MoW3Pt8 (C2/m)

This crystal was built from WPt2 (Immm) by replacing 25% of the W by Mo in an ordered pattern.

r2SCAN: meta-GGA DFT (VASP), gave the structure
PET-OMAD-S: machine-learned potential, relaxed for itself

Computing times, on virtual CPUs of a shared Intel Xeon server
Method | k-points | One run
r2SCAN (VASP) | 7×6×6 | 2.9 min on 8 CPUs
TM (VASP) | 7×6×6 | 2.8 min on 8 CPUs
PET-OMAD-S | n/a | under 1 s on 1 CPU
One run is the wall time to compute the 12-atom cell from scratch, at fixed geometry with those k-points, plus any analysis of its bands, orbitals and charges, which differs between methods.

The density of states is a broadened average over interpolated bands, and can be 20% or more from the value at the Fermi level itself.

The crystal is monoclinic (C2/m). Its primitive cell in extended XYZ format, in Å:
12
Lattice="2.7729 3.9619 0 -4.1576 1.9798 4.1544 4.1576 -1.9798 4.1544" pbc="T T T"
Mo 0 0 0
W -1.393 1.984 4.154
W 1.386 1.981 4.154
W 4.166 1.978 4.154
Pt 2.766 0.004 2.798
Pt 1.386 1.981 6.952
Pt 0.007 3.958 2.798
Pt 0 0 2.801
Pt 0 0 5.508
Pt 2.766 0.004 5.511
Pt 1.386 1.981 1.356
Pt 0.007 3.958 5.511

Formation energy (eV/atom): r2SCAN gives −0.355, PET-OMAD-S gives −0.379
Volume per atom (Å³): r2SCAN gives 15.21, PET-OMAD-S gives 14.94
Bulk modulus (GPa): PET-OMAD-S gives 296
Density of states within 0.4 eV of E_F (states/eV per atom): r2SCAN gives 0.51

It has no band gap in r2SCAN, and the states at the Fermi level are mainly Pt d and W d.

At 0 K, PET-OMAD-S finds no imaginary vibration in a supercell of 24 atoms.